Relaxed structures: Mo4Ge3Si5

In Mo4Ge3Si5, one Mo atom in 16 (site 4 of 4) was replaced by Nb or Ta. All runs used one cell of 48 atoms, in which the atoms and the lattice relaxed.

Mo4Ge3Si5 (P4mm), relaxed in r2SCAN:
{"group": "P4mm", "cell": {"a": 3.246, "c": 15.921}, "sites": [["Ge", "1a", 0, 0, 0.3305], ["Ge", "1b", 0.5, 0.5, 0.5825], ["Ge", "1b", 0.5, 0.5, 0.9192], ["Mo", "1a", 0, 0, 0.0023], ["Mo", "1a", 0, 0, 0.4989], ["Mo", "1b", 0.5, 0.5, 0.2467], ["Mo", "1b", 0.5, 0.5, 0.7504], ["Si", "1a", 0, 0, 0.1658], ["Si", "1a", 0, 0, 0.6706], ["Si", "1a", 0, 0, 0.8307], ["Si", "1b", 0.5, 0.5, 0.0837], ["Si", "1b", 0.5, 0.5, 0.4187]]}

Mo4Ge3Si5 (P4mm), relaxed in PBEsol:
{"group": "P4mm", "cell": {"a": 3.231, "c": 15.916}, "sites": [["Ge", "1a", 0, 0, 0.3308], ["Ge", "1b", 0.5, 0.5, 0.5827], ["Ge", "1b", 0.5, 0.5, 0.9189], ["Mo", "1a", 0, 0, 0.0022], ["Mo", "1a", 0, 0, 0.4989], ["Mo", "1b", 0.5, 0.5, 0.2467], ["Mo", "1b", 0.5, 0.5, 0.7504], ["Si", "1a", 0, 0, 0.1657], ["Si", "1a", 0, 0, 0.6704], ["Si", "1a", 0, 0, 0.8308], ["Si", "1b", 0.5, 0.5, 0.0838], ["Si", "1b", 0.5, 0.5, 0.4186]]}

Mo4Ge3Si5 (P4mm), relaxed in r2SCAN+D3(BJ)-ATM:
{"group": "P4mm", "cell": {"a": 3.235, "c": 15.876}, "sites": [["Ge", "1a", 0, 0, 0.3306], ["Ge", "1b", 0.5, 0.5, 0.5826], ["Ge", "1b", 0.5, 0.5, 0.9191], ["Mo", "1a", 0, 0, 0.0022], ["Mo", "1a", 0, 0, 0.4989], ["Mo", "1b", 0.5, 0.5, 0.2467], ["Mo", "1b", 0.5, 0.5, 0.7504], ["Si", "1a", 0, 0, 0.1658], ["Si", "1a", 0, 0, 0.6705], ["Si", "1a", 0, 0, 0.8308], ["Si", "1b", 0.5, 0.5, 0.0838], ["Si", "1b", 0.5, 0.5, 0.4186]]}

Mo4Ge3Si5 (P4mm), relaxed in HSE06:
{"group": "P4mm", "cell": {"a": 3.233, "c": 15.878}, "sites": [["Ge", "1a", 0, 0, 0.5823], ["Ge", "1a", 0, 0, 0.9194], ["Ge", "1b", 0.5, 0.5, 0.3303], ["Mo", "1a", 0, 0, 0.2467], ["Mo", "1a", 0, 0, 0.7504], ["Mo", "1b", 0.5, 0.5, 0.0022], ["Mo", "1b", 0.5, 0.5, 0.4989], ["Si", "1a", 0, 0, 0.0834], ["Si", "1a", 0, 0, 0.4188], ["Si", "1b", 0.5, 0.5, 0.1662], ["Si", "1b", 0.5, 0.5, 0.6707], ["Si", "1b", 0.5, 0.5, 0.8307]]}

Nb substituting for Mo (site 4 of 4) in Mo4Ge3Si5 (P4mm), 1 in 16, relaxed in r2SCAN:
{"group": "I4mm", "cell": {"a": 6.498, "c": 31.954}, "sites": [["Ge", "2a", 0, 0, 0.2904], ["Ge", "2a", 0, 0, 0.4588], ["Ge", "2a", 0, 0, 0.7903], ["Ge", "2a", 0, 0, 0.9589], ["Ge", "4b", 0, 0.5, 0.2904], ["Ge", "4b", 0, 0.5, 0.4588], ["Ge", "8c", 0.2499, 0.2499, 0.5847], ["Mo", "2a", 0, 0, 0.1267], ["Mo", "2a", 0, 0, 0.6267], ["Mo", "2a", 0, 0, 0.8748], ["Mo", "4b", 0, 0.5, 0.1267], ["Mo", "4b", 0, 0.5, 0.3748], ["Mo", "8c", 0.2495, 0.2495, 0.001], ["Mo", "8c", 0.2495, 0.2495, 0.7484], ["Nb", "2a", 0, 0, 0.3748], ["Si", "2a", 0, 0, 0.041], ["Si", "2a", 0, 0, 0.2081], ["Si", "2a", 0, 0, 0.5406], ["Si", "2a", 0, 0, 0.7078], ["Si", "4b", 0, 0.5, 0.0408], ["Si", "4b", 0, 0.5, 0.208], ["Si", "8c", 0.2486, 0.2486, 0.8344], ["Si", "8c", 0.2486, 0.2486, 0.915], ["Si", "8c", 0.25, 0.25, 0.1671]]}

Nb substituting for Mo (site 4 of 4) in Mo4Ge3Si5 (P4mm), 1 in 16, relaxed in PBEsol:
{"group": "I4mm", "cell": {"a": 6.467, "c": 31.939}, "sites": [["Ge", "2a", 0, 0, 0.2905], ["Ge", "2a", 0, 0, 0.4587], ["Ge", "2a", 0, 0, 0.7904], ["Ge", "2a", 0, 0, 0.9588], ["Ge", "4b", 0, 0.5, 0.2905], ["Ge", "4b", 0, 0.5, 0.4587], ["Ge", "8c", 0.2499, 0.2499, 0.5846], ["Mo", "2a", 0, 0, 0.1266], ["Mo", "2a", 0, 0, 0.6266], ["Mo", "2a", 0, 0, 0.8748], ["Mo", "4b", 0, 0.5, 0.1266], ["Mo", "4b", 0, 0.5, 0.3748], ["Mo", "8c", 0.2495, 0.2495, 0.001], ["Mo", "8c", 0.2495, 0.2495, 0.7484], ["Nb", "2a", 0, 0, 0.3748], ["Si", "2a", 0, 0, 0.041], ["Si", "2a", 0, 0, 0.2081], ["Si", "2a", 0, 0, 0.5407], ["Si", "2a", 0, 0, 0.7078], ["Si", "4b", 0, 0.5, 0.0408], ["Si", "4b", 0, 0.5, 0.208], ["Si", "8c", 0.2487, 0.2487, 0.8344], ["Si", "8c", 0.2487, 0.2487, 0.915], ["Si", "8c", 0.25, 0.25, 0.1671]]}

Nb substituting for Mo (site 4 of 4) in Mo4Ge3Si5 (P4mm), 1 in 16, relaxed in r2SCAN+D3(BJ)-ATM:
{"group": "I4mm", "cell": {"a": 6.475, "c": 31.86}, "sites": [["Ge", "2a", 0, 0, 0.2904], ["Ge", "2a", 0, 0, 0.4587], ["Ge", "2a", 0, 0, 0.7904], ["Ge", "2a", 0, 0, 0.9588], ["Ge", "4b", 0, 0.5, 0.2904], ["Ge", "4b", 0, 0.5, 0.4588], ["Ge", "8c", 0.2499, 0.2499, 0.5847], ["Mo", "2a", 0, 0, 0.1267], ["Mo", "2a", 0, 0, 0.6266], ["Mo", "2a", 0, 0, 0.8748], ["Mo", "4b", 0, 0.5, 0.1266], ["Mo", "4b", 0, 0.5, 0.3748], ["Mo", "8c", 0.2495, 0.2495, 0.001], ["Mo", "8c", 0.2495, 0.2495, 0.7484], ["Nb", "2a", 0, 0, 0.3748], ["Si", "2a", 0, 0, 0.041], ["Si", "2a", 0, 0, 0.2081], ["Si", "2a", 0, 0, 0.5406], ["Si", "2a", 0, 0, 0.7078], ["Si", "4b", 0, 0.5, 0.0408], ["Si", "4b", 0, 0.5, 0.208], ["Si", "8c", 0.2486, 0.2486, 0.8344], ["Si", "8c", 0.2486, 0.2486, 0.915], ["Si", "8c", 0.25, 0.25, 0.1671]]}

Nb substituting for Mo (site 4 of 4) in Mo4Ge3Si5 (P4mm), 1 in 16, relaxed in HSE06:
{"group": "I4mm", "cell": {"a": 6.47, "c": 31.873}, "sites": [["Ge", "2a", 0, 0, 0.2903], ["Ge", "2a", 0, 0, 0.4589], ["Ge", "2a", 0, 0, 0.7902], ["Ge", "2a", 0, 0, 0.959], ["Ge", "4b", 0, 0.5, 0.2903], ["Ge", "4b", 0, 0.5, 0.4589], ["Ge", "8c", 0.2499, 0.2499, 0.5848], ["Mo", "2a", 0, 0, 0.1267], ["Mo", "2a", 0, 0, 0.6267], ["Mo", "2a", 0, 0, 0.8748], ["Mo", "4b", 0, 0.5, 0.1267], ["Mo", "4b", 0, 0.5, 0.3748], ["Mo", "8c", 0.2495, 0.2495, 0.001], ["Mo", "8c", 0.2495, 0.2495, 0.7484], ["Nb", "2a", 0, 0, 0.3748], ["Si", "2a", 0, 0, 0.0408], ["Si", "2a", 0, 0, 0.2083], ["Si", "2a", 0, 0, 0.5405], ["Si", "2a", 0, 0, 0.708], ["Si", "4b", 0, 0.5, 0.0407], ["Si", "4b", 0, 0.5, 0.2082], ["Si", "8c", 0.2487, 0.2487, 0.8345], ["Si", "8c", 0.2488, 0.2488, 0.9149], ["Si", "8c", 0.25, 0.25, 0.1669]]}

Ta substituting for Mo (site 4 of 4) in Mo4Ge3Si5 (P4mm), 1 in 16, relaxed in r2SCAN:
{"group": "I4mm", "cell": {"a": 6.498, "c": 31.941}, "sites": [["Ge", "2a", 0, 0, 0.2904], ["Ge", "2a", 0, 0, 0.4588], ["Ge", "2a", 0, 0, 0.7903], ["Ge", "2a", 0, 0, 0.9589], ["Ge", "4b", 0, 0.5, 0.2904], ["Ge", "4b", 0, 0.5, 0.4588], ["Ge", "8c", 0.2499, 0.2499, 0.5847], ["Mo", "2a", 0, 0, 0.1267], ["Mo", "2a", 0, 0, 0.6267], ["Mo", "2a", 0, 0, 0.8748], ["Mo", "4b", 0, 0.5, 0.1267], ["Mo", "4b", 0, 0.5, 0.3748], ["Mo", "8c", 0.2495, 0.2495, 0.001], ["Mo", "8c", 0.2495, 0.2495, 0.7484], ["Si", "2a", 0, 0, 0.041], ["Si", "2a", 0, 0, 0.2081], ["Si", "2a", 0, 0, 0.5406], ["Si", "2a", 0, 0, 0.7078], ["Si", "4b", 0, 0.5, 0.0408], ["Si", "4b", 0, 0.5, 0.208], ["Si", "8c", 0.2485, 0.2485, 0.8344], ["Si", "8c", 0.2486, 0.2486, 0.915], ["Si", "8c", 0.25, 0.25, 0.1671], ["Ta", "2a", 0, 0, 0.3748]]}

Ta substituting for Mo (site 4 of 4) in Mo4Ge3Si5 (P4mm), 1 in 16, relaxed in PBEsol:
{"group": "I4mm", "cell": {"a": 6.468, "c": 31.929}, "sites": [["Ge", "2a", 0, 0, 0.2905], ["Ge", "2a", 0, 0, 0.4587], ["Ge", "2a", 0, 0, 0.7904], ["Ge", "2a", 0, 0, 0.9588], ["Ge", "4b", 0, 0.5, 0.2905], ["Ge", "4b", 0, 0.5, 0.4587], ["Ge", "8c", 0.2499, 0.2499, 0.5846], ["Mo", "2a", 0, 0, 0.1266], ["Mo", "2a", 0, 0, 0.6266], ["Mo", "2a", 0, 0, 0.8748], ["Mo", "4b", 0, 0.5, 0.1266], ["Mo", "4b", 0, 0.5, 0.3748], ["Mo", "8c", 0.2494, 0.2494, 0.001], ["Mo", "8c", 0.2495, 0.2495, 0.7484], ["Si", "2a", 0, 0, 0.041], ["Si", "2a", 0, 0, 0.2081], ["Si", "2a", 0, 0, 0.5407], ["Si", "2a", 0, 0, 0.7078], ["Si", "4b", 0, 0.5, 0.0408], ["Si", "4b", 0, 0.5, 0.208], ["Si", "8c", 0.2486, 0.2486, 0.8343], ["Si", "8c", 0.2486, 0.2486, 0.9151], ["Si", "8c", 0.25, 0.25, 0.1671], ["Ta", "2a", 0, 0, 0.3748]]}

Ta substituting for Mo (site 4 of 4) in Mo4Ge3Si5 (P4mm), 1 in 16, relaxed in r2SCAN+D3(BJ)-ATM:
{"group": "I4mm", "cell": {"a": 6.475, "c": 31.849}, "sites": [["Ge", "2a", 0, 0, 0.2904], ["Ge", "2a", 0, 0, 0.4587], ["Ge", "2a", 0, 0, 0.7904], ["Ge", "2a", 0, 0, 0.9588], ["Ge", "4b", 0, 0.5, 0.2904], ["Ge", "4b", 0, 0.5, 0.4588], ["Ge", "8c", 0.2499, 0.2499, 0.5847], ["Mo", "2a", 0, 0, 0.1267], ["Mo", "2a", 0, 0, 0.6266], ["Mo", "2a", 0, 0, 0.8748], ["Mo", "4b", 0, 0.5, 0.1266], ["Mo", "4b", 0, 0.5, 0.3748], ["Mo", "8c", 0.2495, 0.2495, 0.0009], ["Mo", "8c", 0.2495, 0.2495, 0.7485], ["Si", "2a", 0, 0, 0.041], ["Si", "2a", 0, 0, 0.2081], ["Si", "2a", 0, 0, 0.5407], ["Si", "2a", 0, 0, 0.7078], ["Si", "4b", 0, 0.5, 0.0408], ["Si", "4b", 0, 0.5, 0.208], ["Si", "8c", 0.2486, 0.2486, 0.8344], ["Si", "8c", 0.2486, 0.2486, 0.915], ["Si", "8c", 0.25, 0.25, 0.1671], ["Ta", "2a", 0, 0, 0.3748]]}

Ta substituting for Mo (site 4 of 4) in Mo4Ge3Si5 (P4mm), 1 in 16, relaxed in HSE06:
{"group": "I4mm", "cell": {"a": 6.471, "c": 31.864}, "sites": [["Ge", "2a", 0, 0, 0.2903], ["Ge", "2a", 0, 0, 0.4589], ["Ge", "2a", 0, 0, 0.7902], ["Ge", "2a", 0, 0, 0.959], ["Ge", "4b", 0, 0.5, 0.2903], ["Ge", "4b", 0, 0.5, 0.4589], ["Ge", "8c", 0.2499, 0.2499, 0.5848], ["Mo", "2a", 0, 0, 0.1267], ["Mo", "2a", 0, 0, 0.6267], ["Mo", "2a", 0, 0, 0.8748], ["Mo", "4b", 0, 0.5, 0.1267], ["Mo", "4b", 0, 0.5, 0.3748], ["Mo", "8c", 0.2494, 0.2494, 0.001], ["Mo", "8c", 0.2494, 0.2494, 0.7484], ["Si", "2a", 0, 0, 0.0409], ["Si", "2a", 0, 0, 0.2083], ["Si", "2a", 0, 0, 0.5405], ["Si", "2a", 0, 0, 0.708], ["Si", "4b", 0, 0.5, 0.0407], ["Si", "4b", 0, 0.5, 0.2082], ["Si", "8c", 0.2485, 0.2485, 0.8344], ["Si", "8c", 0.2485, 0.2485, 0.915], ["Si", "8c", 0.25, 0.25, 0.1669], ["Ta", "2a", 0, 0, 0.3748]]}
